Crystal record: Ta2NbMoC2 (P3m1)

This crystal was built from Ta2VMoC2 (P3m1; itself made from Ta2C by substitution) by replacing V by Nb.

Structure relaxed by r2SCAN in the program VASP. Relaxed separately: the machine-learned potential PET-OMAD-S.

Computing times, on virtual CPUs of a shared Intel Xeon server
Method | k-points | One run
r2SCAN (VASP) | 15×15×4 | not given
r2SCAN (GPAW) | 15×15×4 | 2.3 min on 8 CPUs
SCAN (VASP) | 15×15×4 | not given
PET-OMAD-S | n/a | under 1 s on 1 CPU
One run is the wall time to compute the 6-atom cell from scratch, at fixed geometry with those k-points, plus any analysis of its bands, orbitals and charges, which differs between methods.

The formation energy's elemental references include diamond-cubic C. The density of states is a broadened average over interpolated bands, and can be 20% or more from the value at the Fermi level itself.

The crystal is trigonal (P3m1). Its primitive cell in JSON:
{"lattice_angstrom": [[3.1083, 0.0, 0.0], [-1.5541, 2.6919, 0.0], [0.0, 0.0, 9.7198]], "species": ["C", "C", "Nb", "Mo", "Ta", "Ta"], "fractional": [[0.3333, 0.6667, 0.0037], [0.3333, 0.6667, 0.493], [0.6667, 0.3333, 0.6212], [0.0, 0.0, 0.3751], [0.6667, 0.3333, 0.1322], [0.0, 0.0, 0.8749]]}

At 0 K, PET-OMAD-S finds no imaginary vibration in a supercell of 24 atoms.

Formation energy (eV/atom): r2SCAN gives −0.560, PET-OMAD-S gives −0.509
Volume per atom (Å³): r2SCAN gives 13.55, PET-OMAD-S gives 13.28
Bulk modulus (GPa): PET-OMAD-S gives 232
Density of states at E_F (states/eV per atom): r2SCAN gives 0.33

It has no band gap in r2SCAN, and the states at the Fermi level are mainly Ta d, Mo d and Nb d.